Orthorhombic Er2TbFe from first principles

The starting structure is that of Tb3Rh (Pnma), with the Tb on one of its sites replaced by Er, and Rh replaced by Fe.

VASP relaxed the atoms and the lattice in PBE, with PBE PAW potentials (Fe_pv, Tb_3, Er_3), a 520 eV cutoff, Gaussian smearing of 0.1 eV and 4×3×4 k-points along the computed cell's own vectors. The spins are collinear and spin–orbit coupling is left out, so no moment has an orbital part. An atom's moment is the part within a sphere round it, so the atoms' moments needn't add up to the cell's.

Computing times, on virtual CPUs of a shared server
Method | k-points | Work | Runs | Total CPU time
PBE (VASP) | 4×3×4 | 1 cell of 16 atoms, relaxed | 5 | 7.2 h
A total includes any relaxation, mostly from another method's geometry, and further runs for band edges, spin states, other properties or references, whose cells and meshes can differ.

The 4f electrons of Tb are frozen in the core, as in Tb³⁺, so no computed moment includes theirs. By Hund's rules the free ion has 9 μB, from spin and orbit together, and a crystal's field can lower that. The 4f electrons of Er are frozen in the core, as in Er³⁺, so no computed moment includes theirs. By Hund's rules the free ion has 9 μB, from spin and orbit together, and a crystal's field can lower that. The PBE formation energy is against the pure elements, each relaxed by the same method, and has no fitted corrections. In a test on known compounds, such values lay typically 0.05 eV per atom from measured enthalpies, and over 0.18 in one case of ten. It doesn't show whether the crystal is stable against other compounds.

The crystal is orthorhombic (Pnma). Its 16-atom cell in POSCAR format:
Er2TbFe
1.0
7.0158 0 0
0 9.1047 0
0 0 6.2259
Fe Tb Er
4 4 8
Direct
0.8896 0.25 0.0344
0.3896 0.25 0.4656
0.1104 0.75 0.9656
0.6104 0.75 0.5344
0.5487 0.25 0.8641
0.0487 0.25 0.6359
0.4513 0.75 0.1359
0.9513 0.75 0.3641
0.6739 0.0671 0.3278
0.1739 0.4329 0.1722
0.3261 0.5671 0.6722
0.8261 0.9329 0.8278
0.3261 0.9329 0.6722
0.8261 0.5671 0.8278
0.6739 0.4329 0.3278
0.1739 0.0671 0.1722

Spin moments in μB, without the 4f electrons of Tb and Er, in the same order of atoms:
PBE: 0.00 0.00 0.00 0.00 0.00 0.00 0.00 0.00 0.00 0.00 0.00 0.00 0.00 0.00 0.00 0.00

Net spin moment of the 16-atom cell, without the 4f electrons of Tb and Er: PBE gives 0.00 μB
Formation energy: PBE gives −0.023 eV/atom
Volume: PBE gives 24.86 Å³ per atom

In PBE the state given has no atom with a moment of 0.1 μB or more, and no gap or one of under 0.1 eV. Its spins started with sizes of 3 μB on Fe. The crystal was first relaxed from a start with parallel spins, and two other patterns of signs were then tried at that geometry. Both ended with much the same moments as the first. An order that wasn't tried may lie lower. The relaxation kept the symmetry of the atoms and their starting spins. Any distortions of under 0.02 Å were then averaged out.